Relaxed structures: PbZnTe2

Hydrostatic pressure was applied to PbZnTe2. The atoms and the lattice relaxed at each pressure.

PbZnTe2 (R-3m), at 0.5 GPa, relaxed in r2SCAN (VASP):
{"group": "R-3m", "cell": {"a": 4.281, "c": 21.555}, "sites": [["Pb", "3b", 0, 0, 0.5], ["Te", "6c", 0, 0, 0.2624], ["Zn", "3a", 0, 0, 0]]}

PbZnTe2 (R-3m), at 0.5 GPa, relaxed in PBEsol (GPAW):
{"group": "R-3m", "cell": {"a": 4.213, "c": 21.226}, "sites": [["Pb", "3b", 0, 0, 0.5], ["Te", "6c", 0, 0, 0.2628], ["Zn", "3a", 0, 0, 0]]}

PbZnTe2 (R-3m), at 1.5 GPa, relaxed in r2SCAN (VASP):
{"group": "R-3m", "cell": {"a": 4.252, "c": 21.452}, "sites": [["Pb", "3b", 0, 0, 0.5], ["Te", "6c", 0, 0, 0.2625], ["Zn", "3a", 0, 0, 0]]}

PbZnTe2 (R-3m), at 1.5 GPa, relaxed in PBEsol (GPAW):
{"group": "R-3m", "cell": {"a": 4.186, "c": 21.127}, "sites": [["Pb", "3b", 0, 0, 0.5], ["Te", "6c", 0, 0, 0.2628], ["Zn", "3a", 0, 0, 0]]}
